Relaxed structures: Mg2CdZnS4

In Mg2CdZnS4, one S atom in 16 (next to 3 Mg and 1 Zn) was replaced by P, Cl or Sb. All runs used one cell of 32 atoms, in which the atoms and the lattice relaxed.

P substituting for S (next to 3 Mg and 1 Zn) in Mg2CdZnS4 (Pm), 1 in 16, spin-polarized, relaxed in PBEsol (VASP):
32
Lattice="4.5855 6.4655 0 -2.3762 6.515 -7.8945 -2.3762 6.515 7.8945" pbc="T T T"
Cd -0.097 9.725 -7.885
S -1.219 5.627 -5.847
S -2.529 9.038 -3.957
S -0.157 12.243 -3.962
Cd -0.094 9.741 -3.93
Mg 2.123 13.045 -3.932
Zn -1.122 3.288 -1.974
P -1.171 5.603 -1.974
Mg 1.194 6.466 -1.974
S 1.242 8.911 -1.974
Zn -3.575 9.804 -1.974
S -3.589 12.152 -1.974
Mg -1.296 12.993 -1.974
S -1.166 15.422 -1.974
S -0.119 2.428 0.013
S 2.323 5.707 0.02
S -2.529 9.038 0.01
Cd -0.094 9.741 -0.017
S -0.157 12.243 0.015
Mg -4.713 12.997 0.032
Mg 2.123 13.045 -0.015
Zn -1.193 3.274 1.942
S -1.219 5.627 1.899
Mg 1.077 6.472 1.936
S 1.211 8.901 1.957
Zn -3.569 9.789 2.005
Mg -1.299 12.987 2.012
S -1.165 15.416 1.99
Mg -2.337 6.482 3.915
S -2.495 8.943 3.934
Cd -0.097 9.725 3.938
S -0.053 12.222 3.927

Cl substituting for S (next to 3 Mg and 1 Zn) in Mg2CdZnS4 (Pm), 1 in 16, relaxed in PBEsol (VASP):
32
Lattice="4.5929 6.5473 0 -2.3301 6.5616 -7.9716 -2.3301 6.5616 7.9716" pbc="T T T"
Mg -2.366 6.682 -4.095
S -2.456 9.114 -3.989
Cd -0.047 9.879 -4.034
S -0.025 12.388 -3.976
Cl -1.178 5.993 -1.993
Mg 1.259 6.648 -1.993
Zn 3.479 8.789 -1.993
S 1.176 9.064 -1.993
Zn -3.481 9.867 -1.993
S -3.489 12.213 -1.993
Mg -1.214 13.122 -1.993
S -1.071 15.563 -1.993
S 2.242 5.766 0.017
S -2.456 9.114 0.004
Cd -0.047 9.879 0.048
S -0.025 12.388 -0.01
Cd -2.354 16.381 0.007
S -0.083 2.467 0.09
Mg -2.366 6.682 0.109
Zn -1.162 3.333 2.001
S -1.195 5.697 2.003
Mg 1.108 6.552 2.01
S 1.271 8.992 1.985
Zn -3.492 9.895 1.985
S -3.525 12.258 1.983
Mg -1.222 13.114 1.976
S -1.059 15.553 2.001
S -2.413 9.028 3.896
Cd -0.024 9.819 3.979
S -0.088 12.327 3.969
Mg 2.228 13.103 4.028
Mg 2.228 13.103 7.929

Sb substituting for S (next to 3 Mg and 1 Zn) in Mg2CdZnS4 (Pm), 1 in 16, spin-polarized, relaxed in PBEsol (VASP):
32
Lattice="4.5656 6.4487 0 -2.4311 6.5444 -7.9837 -2.4311 6.5444 7.9837" pbc="T T T"
S -1.276 5.645 -5.949
Mg 1.933 13.139 -4.184
S -2.631 9.131 -4.027
Cd -0.165 9.759 -3.986
S -0.313 12.267 -4.048
Zn -1.07 3.148 -1.996
Sb -1.298 5.719 -1.996
Mg 1.362 6.497 -1.996
S 1.183 8.949 -1.996
Zn -3.657 9.843 -1.996
S -3.661 12.196 -1.996
Mg -1.354 13.022 -1.996
S -1.277 15.46 -1.996
S -0.111 2.395 0.04
S 2.347 5.684 0.045
S -2.631 9.131 0.035
Cd -0.165 9.759 -0.006
Mg -4.768 13.025 0.013
Cd -2.564 16.266 0.015
S -0.313 12.267 0.056
Mg 1.933 13.139 0.192
Mg 1.015 6.469 1.912
Zn 3.332 9.751 1.944
S -1.276 5.645 1.957
S 1.149 8.904 1.96
S -1.282 15.449 2.032
Zn 0.901 16.295 2.048
Mg -1.416 13.013 2.08
S -0.084 12.228 3.947
Mg -2.337 6.481 3.979
S -2.542 8.939 3.952
Cd -0.133 9.722 3.977
